Trigonal CaAgZn2 from first principles

CaAgZn2 was modelled from LaAgZn2 (R-3m) by replacing La by Ca.

How was it computed?
Our DFT code relaxed the cell in r2SCAN, with our DFT code's soft PAW datasets, plane waves to 500 eV, Gaussian smearing of 0.1 eV. A copy was also relaxed with PBEsol (our DFT code).

Computing times, on virtual CPUs of a shared AMD EPYC server
Method | k-points | One run
r2SCAN (our DFT code) | 10×10×10 | 55 s on 1 CPU
PBEsol (our DFT code) | 10×10×10 | 35 s on 1 CPU
r2SCAN+SOC (our DFT code) | 10×10×10 | 82 s on 1 CPU
HSE06 (our DFT code) | 8×8×8 | 40 s on 4 CPUs
HISS+SOC (our DFT code) | 8×8×8 | 1.7 min on 16 CPUs
One run is the wall time to compute the 4-atom cell from scratch, at fixed geometry with those k-points, plus any analysis of its bands, orbitals and charges, which differs between methods.

The plasma energy is the unscreened one, from the bands' slopes on the Fermi surface, which was sampled on a fine grid of its own, and not on the k-mesh. It is not the plasmon's energy, which is shifted by transitions between bands. Among metals that have been measured, Drude fits to optical data mostly come within 10% of such values for simple and noble metals. They are up to about 40% lower for transition metals and their compounds, and lower still for strongly correlated ones. The mean over directions is a root mean square. The product ρλ of resistivity and mean free path follows from the Fermi surface alone, which was sampled on a fine grid of its own, and not on the k-mesh. It assumes one mean free path λ for all electrons, and gives neither ρ nor λ by itself. The smaller it is, the less resistivity a thin film's or wire's surfaces add. As a guide to real films it is rough: among metals that have been measured, fits to resistivity against thickness match it for some, and are larger for most, at times tenfold. The mean over directions is a harmonic one, and can be far from the value in any one direction: here the values in the basal plane and along c differ by a factor of up to 1.8.

What does the calculation predict?
Formation energy (eV/atom): r2SCAN gives −0.193, PBEsol gives −0.185
Volume per atom (Å³): r2SCAN gives 21.31, PBEsol gives 20.54
Drude plasma energy (mean over directions), in eV: r2SCAN gives 6.45, PBEsol gives 6.34
Resistivity times mean free path, ρλ (mean over directions), in 10⁻¹⁶ Ω m²: r2SCAN gives 11.4, PBEsol gives 11.1

It has no band gap in r2SCAN. It has none in HSE06 or HISS+SOC either. BEEF-vdW in the program VASP has no result, as it relaxes the parent to another structure.

What is known of its stability?
At 0 K, PBEsol finds no imaginary vibration in a supercell of 256 atoms.

Where are the atoms?
data_CaAgZn2
_symmetry_space_group_name_H-M 'R-3m'
_symmetry_Int_Tables_number 166
_cell_length_a 4.439
_cell_length_b 4.439
_cell_length_c 14.988
_cell_angle_alpha 90
_cell_angle_beta 90
_cell_angle_gamma 120
loop_
_atom_site_label
_atom_site_fract_x
_atom_site_fract_y
_atom_site_fract_z
Zn1 0 0 0.2018
Ag1 0 0 0.5
Ca1 0 0 0